LaVNO (P4/mmm)

LaVNO was modelled from LuVNO (P4/mmm) by replacing Lu by La.

Method
The geometry is from HSE06 (VASP, 520 eV cutoff) under symmetry constraints. Single-point runs followed with TPSS (VASP). Values from r2SCAN (VASP) and the machine-learned potential PET-OMat-S follow a separate relaxation.

Computing times, on virtual CPUs of a shared Intel Xeon server
Method | k-points | One run
HSE06 (VASP) | 3×3×3 | not given
r2SCAN (VASP) | 8×8×8 | not given
TPSS (VASP) | 8×8×8 | not given
mTASK (VASP) | 8×8×8 | not given
PET-OMat-S | n/a | under 1 s on 1 CPU
PBEsol+DMFT (w2dynamics) | 16×16×12 | 5.7 min on 8 CPUs
One run is the wall time to compute the 8-atom cell from scratch, at fixed geometry with those k-points, plus any analysis of its bands, orbitals and charges, which differs between methods. Semilocal runs correct the energies, forces and stresses of HSE06 (VASP) for a coarse k-mesh, and a single run's time leaves them out. DMFT's k-points and times are for primitive cells, which can have fewer atoms, and one run covers its bands and all the iterations of its loop.

A machine-learned potential finds that this structure, once disturbed, distorts and gains at least 47 meV per atom. The HSE06 k-mesh is coarse, which can put its gap about 0.1 eV off. Bulk LaVNO was computed with one antiparallel order, which can lower its symmetry. At its relaxed geometry under PBEsol, the parallel order ends about 185 meV per magnetic atom higher, and no other order was tried.

Structure
Tetragonal, P4/mmm (No. 123), with a = 3.548 Å, c = 4.705 Å
N 1c (1/2, 1/2, 0)
O 1b (0, 0, 1/2)
V 1d (1/2, 1/2, 1/2)
La 1a (0, 0, 0)

Properties
Band gap (eV): HSE06 gives 1.42, r2SCAN gives 0.48, TPSS gives 0.06
Formation energy (eV/atom): HSE06 gives −1.783, r2SCAN gives −1.700
Volume per atom (Å³): HSE06 gives 14.81, r2SCAN gives 14.82, PET-OMat-S gives 15.26
Bulk modulus (GPa): PET-OMat-S gives 128

In HSE06 the conduction edge is mainly V d and V s. Dynamical mean-field theory (PBEsol+DMFT in w2dynamics; U = 5.8 eV and J = 0.64 eV on V d; a static U of 6 eV on N p and 8 eV on O p; no 4f states) describes the paramagnet at 600 K. Such results depend on U and J, and a gap is typically 0.6 eV off. The paramagnet is an insulator, whose states are 51% V d just below the gap and 33% just above. It has a gap of about 1.1 eV and unscreened d moments of up to 2.9 μB.

Stability
At 0 K, PET-OMat-S finds it unstable, with imaginary vibration at the zone centre (down to 173i cm⁻¹).